Relaxed structures: Ti4AlN3

The amount of Br in Ti4AlN3 was varied, by putting it in place of one N atom (site 2 of 2) in cells of 64 and 16 atoms. In each cell the atoms and the lattice relaxed.

Ti4AlN3 (P63/mmc), relaxed in r2SCAN50 (our DFT code):
{"group": "P6_3/mmc", "cell": {"a": 2.941, "c": 23.078}, "sites": [["Al", "2c", "1/3", "2/3", 0.25], ["N", "2a", 0, 0, 0], ["N", "4f", "1/3", "2/3", 0.6047], ["Ti", "4e", 0, 0, 0.1551], ["Ti", "4f", "1/3", "2/3", 0.0547]]}

Br substituting for N (site 2 of 2) in Ti4AlN3 (P63/mmc), 4.17% Br, spin-polarized, relaxed in r2SCAN (our DFT code):
{"group": "P3m1", "cell": {"a": 6.01, "c": 23.582}, "sites": [["Al", "1a", 0, 0, 0.2485], ["Al", "1c", "2/3", "1/3", 0.7582], ["Al", "3d", 0.0004, 0.5002, 0.2486], ["Al", "3d", 0.1706, 0.3411, 0.7535], ["Br", "1a", 0, 0, 0.6057], ["N", "1a", 0, 0, 0.8979], ["N", "1b", "1/3", "2/3", 0.0017], ["N", "1b", "1/3", "2/3", 0.4884], ["N", "1c", "2/3", "1/3", 0.1056], ["N", "1c", "2/3", "1/3", 0.3907], ["N", "3d", 0.1657, 0.3314, 0.3912], ["N", "3d", 0.1667, 0.3334, 0.1056], ["N", "3d", 0.3333, 0.1666, 0.0017], ["N", "3d", 0.3355, 0.1677, 0.4974], ["N", "3d", 0.5003, 0.0006, 0.8977], ["N", "3d", 0.5004, 0.0007, 0.6048], ["Ti", "1a", 0, 0, 0.0548], ["Ti", "1a", 0, 0, 0.4423], ["Ti", "1b", "1/3", "2/3", 0.154], ["Ti", "1b", "1/3", "2/3", 0.3428], ["Ti", "1b", "1/3", "2/3", 0.6529], ["Ti", "1b", "1/3", "2/3", 0.8499], ["Ti", "1c", "2/3", "1/3", 0.5546], ["Ti", "1c", "2/3", "1/3", 0.9485], ["Ti", "3d", 0.0001, 0.5001, 0.4431], ["Ti", "3d", 0.1666, 0.3333, 0.9486], ["Ti", "3d", 0.1886, 0.3773, 0.5445], ["Ti", "3d", 0.3317, 0.1659, 0.3429], ["Ti", "3d", 0.3324, 0.1662, 0.8493], ["Ti", "3d", 0.3333, 0.1666, 0.154], ["Ti", "3d", 0.3742, 0.1871, 0.6635], ["Ti", "3d", 0.5, 0.0001, 0.0548]]}

Br substituting for N (site 2 of 2) in Ti4AlN3 (P63/mmc), 4.17% Br, spin-polarized, relaxed in PBEsol (our DFT code):
{"group": "P3m1", "cell": {"a": 5.976, "c": 23.413}, "sites": [["Al", "1a", 0, 0, 0.2488], ["Al", "1c", "2/3", "1/3", 0.7578], ["Al", "3d", 0.0004, 0.5002, 0.2487], ["Al", "3d", 0.17, 0.3399, 0.7532], ["Br", "1a", 0, 0, 0.6059], ["N", "1a", 0, 0, 0.8974], ["N", "1b", "1/3", "2/3", 0.0016], ["N", "1b", "1/3", "2/3", 0.4893], ["N", "1c", "2/3", "1/3", 0.1059], ["N", "1c", "2/3", "1/3", 0.3908], ["N", "3d", 0.1658, 0.3316, 0.3912], ["N", "3d", 0.1667, 0.3334, 0.1059], ["N", "3d", 0.3333, 0.1666, 0.0016], ["N", "3d", 0.335, 0.1675, 0.4978], ["N", "3d", 0.5001, 0.0002, 0.6049], ["N", "3d", 0.5003, 0.0005, 0.8972], ["Ti", "1a", 0, 0, 0.0546], ["Ti", "1a", 0, 0, 0.4429], ["Ti", "1b", "1/3", "2/3", 0.1537], ["Ti", "1b", "1/3", "2/3", 0.3435], ["Ti", "1b", "1/3", "2/3", 0.6526], ["Ti", "1b", "1/3", "2/3", 0.8499], ["Ti", "1c", "2/3", "1/3", 0.5541], ["Ti", "1c", "2/3", "1/3", 0.9485], ["Ti", "3d", 0.1666, 0.3333, 0.9485], ["Ti", "3d", 0.1874, 0.3748, 0.5449], ["Ti", "3d", 0.3318, 0.1659, 0.3437], ["Ti", "3d", 0.3323, 0.1662, 0.8495], ["Ti", "3d", 0.3333, 0.1667, 0.1537], ["Ti", "3d", 0.3735, 0.1867, 0.6624], ["Ti", "3d", 0.5, 0.0001, 0.4432], ["Ti", "3d", 0.5001, 0.0001, 0.0546]]}

Br substituting for N (site 2 of 2) in Ti4AlN3 (P63/mmc), 16.7% Br, relaxed in r2SCAN (our DFT code):
16
Lattice="3.029 0 0 -1.5145 2.6232 0 0 0 24.9125" pbc="T T T"
N 0 0 0.227
Ti 0 1.749 1.469
N 1.515 0.874 2.664
Ti 0 0 3.792
Al 0 1.749 6.019
Ti 0 0 8.239
N 1.515 0.874 9.337
Ti 0 1.749 10.565
N 0 0 11.845
Ti 1.515 0.874 12.83
Br 0 1.749 15.192
Ti 0 0 17.159
Al 1.515 0.874 19.336
Ti 0 0 21.576
N 0 1.749 22.701
Ti 1.515 0.874 23.894

Br substituting for N (site 2 of 2) in Ti4AlN3 (P63/mmc), 16.7% Br, relaxed in PBEsol (our DFT code):
16
Lattice="3.0085 0 0 -1.5042 2.6054 0 0 0 24.7473" pbc="T T T"
N 0 0 0.223
Ti 0 1.737 1.453
N 1.504 0.868 2.649
Ti 0 0 3.755
Al 0 1.737 5.98
Ti 0 0 8.197
N 1.504 0.868 9.276
Ti 0 1.737 10.5
N 0 0 11.769
Ti 1.504 0.868 12.752
Br 0 1.737 15.103
Ti 0 0 17.03
Al 1.504 0.868 19.204
Ti 0 0 21.438
N 0 1.737 22.541
Ti 1.504 0.868 23.735

Br substituting for N (site 2 of 2) in Ti4AlN3 (P63/mmc), 16.7% Br, relaxed in vdW-DF3-opt2 (Quantum ESPRESSO):
16
Lattice="3.0267 0 0 -1.5134 2.6212 0 0 0 24.8419" pbc="T T T"
N 0 0 0.228
Ti 0 1.747 1.465
N 1.513 0.874 2.665
Ti 0 0 3.781
Al 0 1.747 6.002
Ti 0 0 8.214
N 1.513 0.874 9.303
Ti 0 1.747 10.532
N 0 0 11.807
Ti 1.513 0.874 12.794
Br 0 1.747 15.153
Ti 0 0 17.112
Al 1.513 0.874 19.286
Ti 0 0 21.516
N 0 1.747 22.629
Ti 1.513 0.874 23.828

Br substituting for N (site 2 of 2) in Ti4AlN3 (P63/mmc), 16.7% Br, relaxed in LDA (CP2K):
16
Lattice="2.9856 0 0 -1.4928 2.5856 0 0 0 24.5152" pbc="T T T"
N 0 0 0.223
Ti 0 1.724 1.443
N 1.493 0.862 2.631
Ti 0 0 3.728
Al 0 1.724 5.922
Ti 0 0 8.107
N 1.493 0.862 9.179
Ti 0 1.724 10.393
N 0 0 11.651
Ti 1.493 0.862 12.625
Br 0 1.724 14.969
Ti 0 0 16.893
Al 1.493 0.862 19.029
Ti 0 0 21.231
N 0 1.724 22.327
Ti 1.493 0.862 23.513
